Trigonal Ta2Nb4C3N3 from first principles

The starting structure is that of NbN (P6_3/mmc), with 1/3 of the Nb replaced by Ta and 1/2 of the N replaced by C in one ordered arrangement.

Method
We optimised the atoms and lattice with plane-wave PBE in VASP, keeping the symmetry. For comparison we relaxed it with the machine-learned potential MACE-MPA-0.

Computing times, on virtual CPUs of a shared server
Method | k-points | One run
PBE (VASP) | 11×11×2 | 5.1 min on 1 CPU
MACE-MPA-0 | n/a | under 1 s on 1 CPU
One run is the wall time to compute the 12-atom cell from scratch, at fixed geometry with those k-points, plus any analysis of its bands, orbitals and charges, which differs between methods.

The density of states is a broadened average over interpolated bands, and can be 20% or more from the value at the Fermi level itself. The formation energy's elemental references include diamond-cubic C.

Structure
The crystal is trigonal (P3m1). Its primitive cell in extended XYZ format, in Å:
12
Lattice="3.0393 0 0 -1.5197 2.6321 0 0 0 16.4613" pbc="T T T"
C 0 0 16.457
C 0 0 8.211
C 0 0 10.998
N 0 0 2.771
N 0 0 5.467
N 0 0 13.71
Nb 1.52 0.877 4.112
Nb 0 1.755 1.331
Nb 1.52 0.877 9.604
Nb 1.52 0.877 15.119
Ta 0 1.755 6.918
Ta 0 1.755 12.302

Properties
Property | Method and value
Formation energy (eV/atom) | PBE gives −0.849, MACE-MPA-0 gives −0.777
Bulk modulus (GPa) | MACE-MPA-0 gives 320
Density of states within 0.4 eV of E_F (states/eV per atom) | PBE gives 0.39

Stability
At 0 K, MACE-MPA-0 finds no imaginary vibration in a supercell of 48 atoms.